Relaxed structures: KCu4S3

In KCu4S3, every K atom was replaced by Rb or Cs. Each began in the structure of KCu4S3, and the atoms and the lattice relaxed within its symmetry.

KCu4S3 (P4/mmm), relaxed in optB88-vdW (VASP):
{"group": "P4/mmm", "cell": {"a": 3.88, "c": 9.319}, "sites": [["Cu", "4i", 0, 0.5, 0.3362], ["K", "1a", 0, 0, 0], ["S", "1b", 0, 0, 0.5], ["S", "2h", 0.5, 0.5, 0.2]]}

RbCu4S3 (P4/mmm), relaxed in optB88-vdW (VASP):
{"group": "P4/mmm", "cell": {"a": 3.919, "c": 9.479}, "sites": [["Cu", "4i", 0, 0.5, 0.3412], ["Rb", "1a", 0, 0, 0], ["S", "1b", 0, 0, 0.5], ["S", "2h", 0.5, 0.5, 0.2105]]}

CsCu4S3 (P4/mmm), relaxed in optB88-vdW (VASP):
{"group": "P4/mmm", "cell": {"a": 3.976, "c": 9.671}, "sites": [["Cs", "1a", 0, 0, 0], ["Cu", "4i", 0, 0.5, 0.3485], ["S", "1b", 0, 0, 0.5], ["S", "2h", 0.5, 0.5, 0.2252]]}

RbCu4S3 (P4/mmm), held on the lattice of KCu4S3, relaxed in r2SCAN (our DFT code):
{"group": "P4/mmm", "cell": {"a": 3.852, "c": 9.32}, "sites": [["Cu", "4i", 0, 0.5, 0.3437], ["Rb", "1a", 0, 0, 0], ["S", "1b", 0, 0, 0.5], ["S", "2h", 0.5, 0.5, 0.2117]]}

RbCu4S3 (P4/mmm), held on the lattice of KCu4S3, relaxed in optB88-vdW (VASP):
{"group": "P4/mmm", "cell": {"a": 3.88, "c": 9.319}, "sites": [["Cu", "4i", 0, 0.5, 0.3397], ["Rb", "1a", 0, 0, 0], ["S", "1b", 0, 0, 0.5], ["S", "2h", 0.5, 0.5, 0.2056]]}
